Relaxed structures: InGaSeTe

One point defect at a time was put into InGaSeTe: Ga vacancy (next to 1 Ga and 3 Se); Se-on-Te antisite (next to 3 Ga). The perfect cell has 32 atoms. Its lattice was held, and the atoms relaxed.

InGaSeTe (P3m1), relaxed in PBE+D3(BJ) (GPAW):
{"group": "P3m1", "cell": {"a": 4.047, "c": 16.709}, "sites": [["Ga", "1c", "2/3", "1/3", 0.1738], ["Ga", "1c", "2/3", "1/3", 0.3203], ["In", "1a", 0, 0, 0.6629], ["In", "1a", 0, 0, 0.8286], ["Se", "1a", 0, 0, 0.111], ["Se", "1c", "2/3", "1/3", 0.5863], ["Te", "1a", 0, 0, 0.3971], ["Te", "1c", "2/3", "1/3", 0.9201]]}

A neutral Ga vacancy (next to 1 Ga and 3 Se) in InGaSeTe (P3m1), 32-atom cell, relaxed in PBE+D3(BJ) (GPAW):
31
Lattice="4.0467 -7.0091 0 -8.0934 0 0 0 0 -16.7091" pbc="T T T"
Se 0.317 -2.616 -14.978
Se -1.945 -5.894 -14.82
Se -3.757 -2.443 -14.576
Se 2.106 -6.281 -14.301
Ga -5.969 -1.331 -13.941
Ga 0.13 -4.75 -13.778
Ga -3.941 -4.826 -13.599
Ga -2.355 -1.281 -12.736
Ga -6.194 -0.932 -11.524
Ga -0.023 -4.506 -11.322
Ga -4.109 -4.454 -11.17
Te -0.462 -1.898 -10.79
Te -3.935 -1.862 -10.493
Te -2.048 -5.701 -10.044
Te 1.949 -5.454 -9.895
Se -6.078 -1.211 -6.863
Se -2.027 -1.215 -6.868
Se -4.061 -4.704 -6.849
Se -0.016 -4.709 -6.828
In -2.045 -5.884 -5.564
In 2.016 -5.891 -5.571
In -4.051 -2.366 -5.566
In -0.007 -2.365 -5.558
In -2.037 -5.897 -2.782
In 2.025 -5.907 -2.784
In -4.033 -2.379 -2.775
In -0.009 -2.381 -2.771
Te -0.006 -4.733 -1.261
Te -4.059 -4.719 -1.237
Te -6.068 -1.22 -1.245
Te -2.022 -1.215 -1.213

A neutral Se-on-Te antisite (next to 3 Ga) in InGaSeTe (P3m1), 32-atom cell, relaxed in PBE+D3(BJ) (GPAW):
{"group": "P3m1", "cell": {"a": 8.093, "c": 16.709}, "sites": [["Ga", "1b", "1/3", "2/3", 0.6786], ["Ga", "1b", "1/3", "2/3", 0.8251], ["Ga", "3d", 0.3246, 0.1623, 0.6779], ["Ga", "3d", 0.3311, 0.1656, 0.8249], ["In", "1a", 0, 0, 0.1718], ["In", "1a", 0, 0, 0.3376], ["In", "3d", 0.5002, 0.0004, 0.172], ["In", "3d", 0.5004, 0.0007, 0.3378], ["Se", "1a", 0, 0, 0.6126], ["Se", "1a", 0, 0, 0.8896], ["Se", "1b", "1/3", "2/3", 0.4137], ["Se", "3d", 0.3326, 0.1663, 0.4146], ["Se", "3d", 0.5004, 0.0008, 0.8872], ["Te", "1b", "1/3", "2/3", 0.0805], ["Te", "3d", 0.0004, 0.5002, 0.6022], ["Te", "3d", 0.3334, 0.1667, 0.0803]]}
